Relaxed structures: SrAl2O4

In SrAl2O4, every Al atom was replaced by Ga or In. Each began in the structure of SrAl2O4, and the atoms and the lattice relaxed within its symmetry.

SrAl2O4 (P21), relaxed in GAM (VASP):
{"group": "P2_1", "cell": {"a": 5.218, "b": 8.947, "c": 8.56, "beta": 93.45}, "sites": [["Al", "2a", 0.2084, 0.8232, 0.3177], ["Al", "2a", 0.2211, 0.8225, 0.7064], ["Al", "2a", 0.2746, 0.1535, 0.2006], ["Al", "2a", 0.2823, 0.1598, 0.8113], ["O", "2a", 0.0593, 0.6923, 0.8186], ["O", "2a", 0.0844, 0.3203, 0.7986], ["O", "2a", 0.1026, 0.0046, 0.7375], ["O", "2a", 0.1253, 0.7797, 0.5099], ["O", "2a", 0.3532, 0.1096, 0.0087], ["O", "2a", 0.3543, 0.0003, 0.3224], ["O", "2a", 0.4185, 0.6782, 0.2697], ["O", "2a", 0.4403, 0.3182, 0.2637], ["Sr", "2a", 0.2044, 0.5008, 0.0238], ["Sr", "2a", 0.255, 0.4947, 0.4841]]}

SrAl2O4 (P21), relaxed in r2SCAN+D3(BJ) (our DFT code):
{"group": "P2_1", "cell": {"a": 5.151, "b": 8.77, "c": 8.399, "beta": 93.51}, "sites": [["Al", "2a", 0.1972, 0.8212, 0.3208], ["Al", "2a", 0.2226, 0.8239, 0.7089], ["Al", "2a", 0.2702, 0.1534, 0.2002], ["Al", "2a", 0.2903, 0.161, 0.8095], ["O", "2a", 0.0629, 0.6991, 0.832], ["O", "2a", 0.1016, 0.0092, 0.7308], ["O", "2a", 0.1021, 0.3281, 0.7926], ["O", "2a", 0.1152, 0.7717, 0.5143], ["O", "2a", 0.3401, 0.0018, 0.3304], ["O", "2a", 0.3549, 0.1036, 0.0083], ["O", "2a", 0.4057, 0.6753, 0.2686], ["O", "2a", 0.4362, 0.321, 0.2644], ["Sr", "2a", 0.1978, 0.4979, 0.0316], ["Sr", "2a", 0.2512, 0.4905, 0.4916]]}

SrAl2O4 (P21), relaxed in HSE06 (our DFT code):
{"group": "P2_1", "cell": {"a": 5.163, "b": 8.829, "c": 8.465, "beta": 93.55}, "sites": [["Al", "2a", 0.2033, 0.8224, 0.3189], ["Al", "2a", 0.2207, 0.8229, 0.7075], ["Al", "2a", 0.2734, 0.1533, 0.2003], ["Al", "2a", 0.2855, 0.1603, 0.8108], ["O", "2a", 0.0611, 0.6945, 0.8247], ["O", "2a", 0.0917, 0.324, 0.7975], ["O", "2a", 0.1001, 0.0067, 0.7347], ["O", "2a", 0.1194, 0.7762, 0.5115], ["O", "2a", 0.3499, 0.0009, 0.3264], ["O", "2a", 0.3547, 0.1063, 0.0085], ["O", "2a", 0.4127, 0.6763, 0.2694], ["O", "2a", 0.4387, 0.32, 0.2638], ["Sr", "2a", 0.201, 0.5004, 0.0281], ["Sr", "2a", 0.2532, 0.4935, 0.4862]]}

SrGa2O4 (P21), relaxed in PBEsol (our DFT code):
{"group": "P2_1", "cell": {"a": 5.315, "b": 8.958, "c": 8.452, "beta": 93.78}, "sites": [["Ga", "2a", 0.1919, 0.8213, 0.3249], ["Ga", "2a", 0.2238, 0.8246, 0.7175], ["Ga", "2a", 0.2697, 0.152, 0.2029], ["Ga", "2a", 0.2949, 0.1649, 0.8093], ["O", "2a", 0.0618, 0.7049, 0.8562], ["O", "2a", 0.0862, 0.0137, 0.7305], ["O", "2a", 0.0924, 0.7588, 0.5215], ["O", "2a", 0.1192, 0.343, 0.7886], ["O", "2a", 0.3438, 0.0046, 0.3497], ["O", "2a", 0.3738, 0.088, 0.0107], ["O", "2a", 0.3924, 0.6656, 0.2706], ["O", "2a", 0.4285, 0.3303, 0.2646], ["Sr", "2a", 0.1969, 0.4972, 0.0364], ["Sr", "2a", 0.2454, 0.4888, 0.4892]]}

SrGa2O4 (P21), relaxed in GAM (VASP):
{"group": "P2_1", "cell": {"a": 5.417, "b": 9.216, "c": 8.693, "beta": 93.91}, "sites": [["Ga", "2a", 0.2024, 0.8245, 0.3212], ["Ga", "2a", 0.225, 0.8226, 0.7142], ["Ga", "2a", 0.2727, 0.1525, 0.2028], ["Ga", "2a", 0.2873, 0.1632, 0.8105], ["O", "2a", 0.0656, 0.6934, 0.8399], ["O", "2a", 0.0874, 0.0082, 0.7371], ["O", "2a", 0.101, 0.3347, 0.7994], ["O", "2a", 0.1023, 0.7665, 0.5153], ["O", "2a", 0.3582, 0.0039, 0.3424], ["O", "2a", 0.3725, 0.0949, 0.0112], ["O", "2a", 0.4038, 0.6693, 0.2712], ["O", "2a", 0.4286, 0.3289, 0.2633], ["Sr", "2a", 0.2046, 0.5008, 0.0306], ["Sr", "2a", 0.2479, 0.4942, 0.4813]]}

SrGa2O4 (P21), relaxed in r2SCAN+D3(BJ) (our DFT code):
{"group": "P2_1", "cell": {"a": 5.306, "b": 8.942, "c": 8.438, "beta": 93.77}, "sites": [["Ga", "2a", 0.1903, 0.8208, 0.3252], ["Ga", "2a", 0.2243, 0.8251, 0.7171], ["Ga", "2a", 0.268, 0.1521, 0.2029], ["Ga", "2a", 0.2959, 0.1646, 0.8093], ["O", "2a", 0.0621, 0.7068, 0.8562], ["O", "2a", 0.0893, 0.0143, 0.7286], ["O", "2a", 0.0935, 0.759, 0.5218], ["O", "2a", 0.1206, 0.3423, 0.7875], ["O", "2a", 0.338, 0.0048, 0.3495], ["O", "2a", 0.37, 0.0878, 0.0107], ["O", "2a", 0.3926, 0.6673, 0.2701], ["O", "2a", 0.4289, 0.3288, 0.265], ["Sr", "2a", 0.1951, 0.4962, 0.037], ["Sr", "2a", 0.2458, 0.4878, 0.492]]}

SrGa2O4 (P21), relaxed in HSE06 (our DFT code):
{"group": "P2_1", "cell": {"a": 5.322, "b": 9.033, "c": 8.552, "beta": 93.89}, "sites": [["Ga", "2a", 0.1978, 0.8231, 0.3218], ["Ga", "2a", 0.2217, 0.8234, 0.7138], ["Ga", "2a", 0.2728, 0.1523, 0.2028], ["Ga", "2a", 0.2898, 0.1633, 0.8105], ["O", "2a", 0.0632, 0.6971, 0.8432], ["O", "2a", 0.0873, 0.0102, 0.7344], ["O", "2a", 0.0979, 0.7656, 0.5162], ["O", "2a", 0.1055, 0.3357, 0.7976], ["O", "2a", 0.352, 0.0036, 0.3433], ["O", "2a", 0.3709, 0.0933, 0.0108], ["O", "2a", 0.4014, 0.6692, 0.2711], ["O", "2a", 0.4319, 0.3279, 0.2642], ["Sr", "2a", 0.2012, 0.5002, 0.0334], ["Sr", "2a", 0.2478, 0.4928, 0.4839]]}

SrIn2O4 (P21), relaxed in r2SCAN (our DFT code):
{"group": "P2_1", "cell": {"a": 5.781, "b": 9.685, "c": 7.718, "beta": 92.65}, "sites": [["In", "2a", 0.2, 0.1798, 0.6545], ["In", "2a", 0.2026, 0.8503, 0.7498], ["In", "2a", 0.2343, 0.8245, 0.1653], ["In", "2a", 0.2355, 0.1452, 0.1955], ["O", "2a", 0.0176, 0.2784, 0.0521], ["O", "2a", 0.0293, 0.9796, 0.2621], ["O", "2a", 0.1052, 0.274, 0.4085], ["O", "2a", 0.1295, 0.6319, 0.2636], ["O", "2a", 0.3168, 0.9828, 0.9752], ["O", "2a", 0.3408, 0.9944, 0.5897], ["O", "2a", 0.4128, 0.6731, 0.768], ["O", "2a", 0.4154, 0.327, 0.759], ["Sr", "2a", 0.2566, 0.4958, 0.9905], ["Sr", "2a", 0.276, 0.5054, 0.5274]]}

SrIn2O4 (P21), relaxed in PBEsol (our DFT code):
{"group": "P2_1", "cell": {"a": 5.76, "b": 9.674, "c": 7.693, "beta": 92.53}, "sites": [["In", "2a", 0.2, 0.1792, 0.656], ["In", "2a", 0.2032, 0.8498, 0.7492], ["In", "2a", 0.2356, 0.8249, 0.1656], ["In", "2a", 0.2372, 0.1458, 0.1967], ["O", "2a", 0.0204, 0.2801, 0.0521], ["O", "2a", 0.0291, 0.9801, 0.2627], ["O", "2a", 0.1069, 0.275, 0.4093], ["O", "2a", 0.1317, 0.6312, 0.2627], ["O", "2a", 0.3203, 0.9822, 0.9745], ["O", "2a", 0.3415, 0.9942, 0.588], ["O", "2a", 0.4092, 0.6703, 0.7667], ["O", "2a", 0.4125, 0.329, 0.759], ["Sr", "2a", 0.2544, 0.4961, 0.9894], ["Sr", "2a", 0.2751, 0.5045, 0.5266]]}

SrIn2O4 (P21), relaxed in HSE06 (our DFT code):
{"group": "P2_1", "cell": {"a": 5.762, "b": 9.693, "c": 7.758, "beta": 92.55}, "sites": [["In", "2a", 0.1986, 0.1808, 0.6495], ["In", "2a", 0.2054, 0.8502, 0.7528], ["In", "2a", 0.2344, 0.1464, 0.1955], ["In", "2a", 0.2352, 0.8246, 0.1669], ["O", "2a", 0.0183, 0.2788, 0.0523], ["O", "2a", 0.0318, 0.9806, 0.2624], ["O", "2a", 0.1033, 0.2746, 0.4067], ["O", "2a", 0.1282, 0.6335, 0.2635], ["O", "2a", 0.3212, 0.9782, 0.9782], ["O", "2a", 0.3407, 0.995, 0.5943], ["O", "2a", 0.4145, 0.6729, 0.7665], ["O", "2a", 0.4148, 0.3266, 0.7537], ["Sr", "2a", 0.2556, 0.4951, 0.9866], ["Sr", "2a", 0.277, 0.505, 0.526]]}

SrGa2O4 (P21), held on the lattice of SrAl2O4, relaxed in r2SCAN (our DFT code):
{"group": "P2_1", "cell": {"a": 5.164, "b": 8.81, "c": 8.446, "beta": 93.49}, "sites": [["Ga", "2a", 0.1845, 0.8202, 0.3269], ["Ga", "2a", 0.2268, 0.8262, 0.7166], ["Ga", "2a", 0.263, 0.1502, 0.2026], ["Ga", "2a", 0.2995, 0.1656, 0.8124], ["O", "2a", 0.0696, 0.711, 0.8627], ["O", "2a", 0.0898, 0.7568, 0.5241], ["O", "2a", 0.0908, 0.0175, 0.724], ["O", "2a", 0.1309, 0.3479, 0.7852], ["O", "2a", 0.3296, 0.0073, 0.3546], ["O", "2a", 0.362, 0.0799, 0.0111], ["O", "2a", 0.3832, 0.6653, 0.2661], ["O", "2a", 0.4202, 0.33, 0.2651], ["Sr", "2a", 0.1873, 0.4925, 0.0387], ["Sr", "2a", 0.2464, 0.4872, 0.4932]]}

SrGa2O4 (P21), held on the lattice of SrAl2O4, relaxed in PBEsol (our DFT code):
{"group": "P2_1", "cell": {"a": 5.162, "b": 8.792, "c": 8.42, "beta": 93.6}, "sites": [["Ga", "2a", 0.1845, 0.8201, 0.3276], ["Ga", "2a", 0.2265, 0.8262, 0.718], ["Ga", "2a", 0.2634, 0.1499, 0.2029], ["Ga", "2a", 0.2998, 0.1664, 0.8126], ["O", "2a", 0.0686, 0.7118, 0.8663], ["O", "2a", 0.0868, 0.755, 0.5252], ["O", "2a", 0.0876, 0.0181, 0.7245], ["O", "2a", 0.1328, 0.3503, 0.7844], ["O", "2a", 0.3317, 0.0074, 0.3571], ["O", "2a", 0.3652, 0.078, 0.0114], ["O", "2a", 0.382, 0.6634, 0.2667], ["O", "2a", 0.4193, 0.3316, 0.2651], ["Sr", "2a", 0.1872, 0.4926, 0.039], ["Sr", "2a", 0.2455, 0.4868, 0.4925]]}

SrGa2O4 (P21), held on the lattice of SrAl2O4, relaxed in HSE06 (our DFT code):
{"group": "P2_1", "cell": {"a": 5.163, "b": 8.829, "c": 8.466, "beta": 93.55}, "sites": [["Ga", "2a", 0.1867, 0.8211, 0.3262], ["Ga", "2a", 0.2253, 0.8255, 0.7162], ["Ga", "2a", 0.2654, 0.1503, 0.2022], ["Ga", "2a", 0.2977, 0.1653, 0.8121], ["O", "2a", 0.0693, 0.7077, 0.8594], ["O", "2a", 0.0893, 0.016, 0.7264], ["O", "2a", 0.0912, 0.7586, 0.5227], ["O", "2a", 0.1266, 0.3462, 0.7878], ["O", "2a", 0.3357, 0.0065, 0.3523], ["O", "2a", 0.3638, 0.0824, 0.0107], ["O", "2a", 0.3859, 0.6659, 0.2672], ["O", "2a", 0.4218, 0.3297, 0.2646], ["Sr", "2a", 0.1904, 0.4938, 0.038], ["Sr", "2a", 0.2465, 0.4887, 0.4903]]}
